Relaxed structures: B3N2As

Biaxial strain was applied to B3N2As in the (0001) plane. Positive strain is tensile. Indices refer to the conventional cell of the ordered crystal (R32). The atoms and the rest of the lattice relaxed, so that the only stress is the imposed one.

B3N2As (R32), relaxed in rVV10:
{"group": "R32", "cell": {"a": 4.445, "c": 28.171}, "sites": [["As", "6c", 0, 0, 0.3819], ["B", "9d", 0, 0.6769, 0], ["B", "9e", 0, 0.6666, 0.5], ["N", "3a", 0, 0, 0], ["N", "9e", 0, 0.3335, 0.5]]}

B3N2As (R32), -0.75% biaxial strain in the (0001) plane, relaxed in r2SCAN+rVV10:
{"group": "R32", "cell": {"a": 4.382, "c": 28.395}, "sites": [["As", "6c", 0, 0, 0.3815], ["B", "9d", 0, 0.6745, 0], ["B", "9e", 0, 0.6667, 0.5], ["N", "3a", 0, 0, 0], ["N", "9e", 0, 0.3334, 0.5]]}

B3N2As (R32), -0.75% biaxial strain in the (0001) plane, relaxed in rVV10:
{"group": "R32", "cell": {"a": 4.411, "c": 28.293}, "sites": [["As", "6c", 0, 0, 0.3825], ["B", "9d", 0, 0.6748, 0], ["B", "9e", 0, 0.6666, 0.5], ["N", "3a", 0, 0, 0], ["N", "9e", 0, 0.3334, 0.5]]}

B3N2As (R32), -1.5% biaxial strain in the (0001) plane, relaxed in r2SCAN+rVV10:
{"group": "R32", "cell": {"a": 4.349, "c": 28.504}, "sites": [["As", "6c", 0, 0, 0.382], ["B", "9d", 0, 0.6724, 0], ["B", "9e", 0, 0.6667, 0.5], ["N", "3a", 0, 0, 0], ["N", "9e", 0, 0.3334, 0.5]]}

B3N2As (R32), -1.5% biaxial strain in the (0001) plane, relaxed in rVV10:
{"group": "R32", "cell": {"a": 4.378, "c": 28.409}, "sites": [["As", "6c", 0, 0, 0.383], ["B", "9d", 0, 0.6727, 0], ["B", "9e", 0, 0.6666, 0.5], ["N", "3a", 0, 0, 0], ["N", "9e", 0, 0.3334, 0.5]]}

B3N2As (R32), -2.25% biaxial strain in the (0001) plane, relaxed in r2SCAN+rVV10:
{"group": "R32", "cell": {"a": 4.316, "c": 28.603}, "sites": [["As", "6c", 0, 0, 0.3825], ["B", "9d", 0, 0.6703, 0], ["B", "9e", 0, 0.6667, 0.5], ["N", "3a", 0, 0, 0], ["N", "9e", 0, 0.3334, 0.5]]}

B3N2As (R32), -2.25% biaxial strain in the (0001) plane, relaxed in rVV10:
{"group": "R32", "cell": {"a": 4.345, "c": 28.521}, "sites": [["As", "6c", 0, 0, 0.3835], ["B", "9d", 0, 0.6705, 0], ["B", "9e", 0, 0.6666, 0.5], ["N", "3a", 0, 0, 0], ["N", "9e", 0, 0.3334, 0.5]]}

B3N2As (R32), -2.25% biaxial strain in the (0001) plane, other dimensions held, relaxed in r2SCAN+rVV10 (doubtful):
{"group": "R32", "cell": {"a": 4.316, "c": 28.282}, "sites": [["As", "6c", 0, 0, 0.383], ["B", "9d", 0, 0.6703, 0], ["B", "9e", 0, 0.6666, 0.5], ["N", "3a", 0, 0, 0], ["N", "9e", 0, 0.3334, 0.5]]}

B3N2As (R32), -2.25% biaxial strain in the (0001) plane, other dimensions held, relaxed in rVV10:
{"group": "R32", "cell": {"a": 4.345, "c": 28.171}, "sites": [["As", "6c", 0, 0, 0.384], ["B", "9d", 0, 0.6706, 0], ["B", "9e", 0, 0.6666, 0.5], ["N", "3a", 0, 0, 0], ["N", "9e", 0, 0.3334, 0.5]]}
